Relaxed structures: ZrN

Biaxial strain was applied to ZrN in the (110) plane. Positive strain is tensile. The atoms and the rest of the lattice relaxed, so that the only stress is the imposed one.

ZrN (Fm-3m), -1.6% biaxial strain in the (110) plane, relaxed in r2SCAN (our DFT code):
{"group": "Immm", "cell": {"a": 3.191, "b": 3.282, "c": 4.513}, "sites": [["N", "2c", 0, 0, 0.5], ["Zr", "2a", 0, 0, 0]]}

ZrN (Fm-3m), -1.6% biaxial strain in the (110) plane, relaxed in PBEsol (our DFT code):
{"group": "Immm", "cell": {"a": 3.168, "b": 3.259, "c": 4.48}, "sites": [["N", "2c", 0, 0, 0.5], ["Zr", "2a", 0, 0, 0]]}

ZrN (Fm-3m), -1.6% biaxial strain in the (110) plane, relaxed in LDA (Quantum ESPRESSO):
{"group": "Immm", "cell": {"a": 3.148, "b": 3.24, "c": 4.453}, "sites": [["N", "2c", 0, 0, 0.5], ["Zr", "2a", 0, 0, 0]]}

ZrN (Fm-3m), -1.6% biaxial strain in the (110) plane, relaxed in OFR2 (VASP):
{"group": "Immm", "cell": {"a": 3.18, "b": 3.272, "c": 4.497}, "sites": [["N", "2c", 0, 0, 0.5], ["Zr", "2a", 0, 0, 0]]}

ZrN (Fm-3m), -0.8% biaxial strain in the (110) plane, relaxed in r2SCAN (our DFT code):
{"group": "Immm", "cell": {"a": 3.217, "b": 3.263, "c": 4.55}, "sites": [["N", "2c", 0, 0, 0.5], ["Zr", "2a", 0, 0, 0]]}

ZrN (Fm-3m), -0.8% biaxial strain in the (110) plane, relaxed in PBEsol (our DFT code):
{"group": "Immm", "cell": {"a": 3.193, "b": 3.24, "c": 4.516}, "sites": [["N", "2c", 0, 0, 0.5], ["Zr", "2a", 0, 0, 0]]}

ZrN (Fm-3m), -0.8% biaxial strain in the (110) plane, relaxed in LDA (Quantum ESPRESSO):
{"group": "Immm", "cell": {"a": 3.174, "b": 3.22, "c": 4.489}, "sites": [["N", "2c", 0, 0, 0.5], ["Zr", "2a", 0, 0, 0]]}

ZrN (Fm-3m), -0.8% biaxial strain in the (110) plane, relaxed in OFR2 (VASP):
{"group": "Immm", "cell": {"a": 3.206, "b": 3.252, "c": 4.533}, "sites": [["N", "2c", 0, 0, 0.5], ["Zr", "2a", 0, 0, 0]]}

ZrN (Fm-3m), +0.8% biaxial strain in the (110) plane, relaxed in r2SCAN (our DFT code):
{"group": "Immm", "cell": {"a": 3.224, "b": 3.269, "c": 4.623}, "sites": [["N", "2c", 0, 0, 0.5], ["Zr", "2a", 0, 0, 0]]}

ZrN (Fm-3m), +0.8% biaxial strain in the (110) plane, relaxed in PBEsol (our DFT code):
{"group": "Immm", "cell": {"a": 3.2, "b": 3.245, "c": 4.589}, "sites": [["N", "2c", 0, 0, 0.5], ["Zr", "2a", 0, 0, 0]]}

ZrN (Fm-3m), +0.8% biaxial strain in the (110) plane, relaxed in LDA (Quantum ESPRESSO):
{"group": "Immm", "cell": {"a": 3.18, "b": 3.225, "c": 4.561}, "sites": [["N", "2c", 0, 0, 0.5], ["Zr", "2a", 0, 0, 0]]}

ZrN (Fm-3m), +0.8% biaxial strain in the (110) plane, relaxed in OFR2 (VASP):
{"group": "Immm", "cell": {"a": 3.212, "b": 3.257, "c": 4.607}, "sites": [["N", "2c", 0, 0, 0.5], ["Zr", "2a", 0, 0, 0]]}

ZrN (Fm-3m), +1.6% biaxial strain in the (110) plane, relaxed in r2SCAN (our DFT code):
{"group": "Immm", "cell": {"a": 3.206, "b": 3.295, "c": 4.66}, "sites": [["N", "2c", 0, 0, 0.5], ["Zr", "2a", 0, 0, 0]]}

ZrN (Fm-3m), +1.6% biaxial strain in the (110) plane, relaxed in PBEsol (our DFT code):
{"group": "Immm", "cell": {"a": 3.181, "b": 3.271, "c": 4.625}, "sites": [["N", "2c", 0, 0, 0.5], ["Zr", "2a", 0, 0, 0]]}

ZrN (Fm-3m), +1.6% biaxial strain in the (110) plane, relaxed in LDA (Quantum ESPRESSO):
{"group": "Immm", "cell": {"a": 3.162, "b": 3.251, "c": 4.597}, "sites": [["N", "2c", 0, 0, 0.5], ["Zr", "2a", 0, 0, 0]]}

ZrN (Fm-3m), +1.6% biaxial strain in the (110) plane, relaxed in OFR2 (VASP):
{"group": "Immm", "cell": {"a": 3.194, "b": 3.283, "c": 4.643}, "sites": [["N", "2c", 0, 0, 0.5], ["Zr", "2a", 0, 0, 0]]}

ZrN (Fm-3m), +1.6% biaxial strain in the (110) plane, other dimensions held, relaxed in r2SCAN (our DFT code):
{"group": "Immm", "cell": {"a": 3.243, "b": 3.295, "c": 4.66}, "sites": [["N", "2c", 0, 0, 0.5], ["Zr", "2a", 0, 0, 0]]}

ZrN (Fm-3m), +1.6% biaxial strain in the (110) plane, other dimensions held, relaxed in PBEsol (our DFT code):
{"group": "Immm", "cell": {"a": 3.219, "b": 3.271, "c": 4.625}, "sites": [["N", "2c", 0, 0, 0.5], ["Zr", "2a", 0, 0, 0]]}

ZrN (Fm-3m), +1.6% biaxial strain in the (110) plane, other dimensions held, relaxed in LDA (Quantum ESPRESSO):
{"group": "Immm", "cell": {"a": 3.2, "b": 3.251, "c": 4.597}, "sites": [["N", "2c", 0, 0, 0.5], ["Zr", "2a", 0, 0, 0]]}

ZrN (Fm-3m), +1.6% biaxial strain in the (110) plane, other dimensions held, relaxed in OFR2 (VASP):
{"group": "Immm", "cell": {"a": 3.231, "b": 3.283, "c": 4.643}, "sites": [["N", "2c", 0, 0, 0.5], ["Zr", "2a", 0, 0, 0]]}
